Monoclinic LiLu2RuO6 from first principles

This crystal was derived from LiLa2RuO6 (P21/c) by replacing La by Lu.

Method
Our DFT code relaxed the cell in HSE06, with our DFT code's soft PAW datasets, plane waves to 420 eV, Gaussian smearing of 0.02 eV. A copy was also relaxed with r2SCAN (our DFT code).

Computing times, on virtual CPUs of a shared AMD EPYC server
Method | k-points | One run
HSE06 (our DFT code) | 5×4×3 | 3 min on 6 CPUs
HSE06 (VASP) | 3×3×2 | not given
r2SCAN (our DFT code) | 5×4×3 | 80 s on 2 CPUs
LAK (VASP) | 5×4×3 | not given
HISS (our DFT code) | 3×2×2 | 2.8 min on 2 CPUs
One run is the wall time to compute the 20-atom cell from scratch, at fixed geometry with those k-points, plus any analysis of its bands, orbitals and charges, which differs between methods. Semilocal runs correct the energies, forces and stresses of HSE06 (VASP) for a coarse k-mesh, and a single run's time leaves them out.

The spins were started parallel, and another order may lie lower.

Structure
The crystal is monoclinic (P21/c). Its primitive cell in POSCAR format:
LiLu2RuO6
1.0
5.1938 0 -0.0644
0 5.5709 0
-5.2878 0 7.636
Li O Ru Lu
2 12 2 4
Direct
0 0 0
0 0.5 0.5
0.2552 0.8171 0.5571
0.7448 0.1829 0.4429
0.7448 0.3171 0.9429
0.2552 0.6829 0.0571
0.3965 0.2918 0.5713
0.6035 0.7082 0.4287
0.6035 0.7918 0.9287
0.3965 0.2082 0.0713
0.8673 0.9482 0.7387
0.1327 0.0518 0.2613
0.1327 0.4482 0.7613
0.8673 0.5518 0.2387
0.5 0 0.5
0.5 0.5 0
0.7289 0.9234 0.2548
0.2711 0.0766 0.7452
0.2711 0.4234 0.2452
0.7289 0.5766 0.7548

Properties
Property | HSE06 | r2SCAN
Band gap (eV) | 2.22 | 0.87
Formation energy (eV/atom) | −2.530 | −2.696
Spin moment per atom (μB) | 0.30 | 0.30
Volume per atom (Å³) | 10.95 | 10.88

In HSE06 the valence edge is mainly O p and Ru d. The hybrid HISS in our DFT code disagrees on the band gap, giving 3.20 eV. PBEsol in the program VASP disagrees on the band gap, giving 0.06 eV. PBEsol+DMFT in the program w2dynamics has no result, as its self-consistent loop didn't settle.

Stability
At 0 K, the machine-learned potential SevenNet-l3i5 finds no imaginary vibration in a supercell of 80 atoms.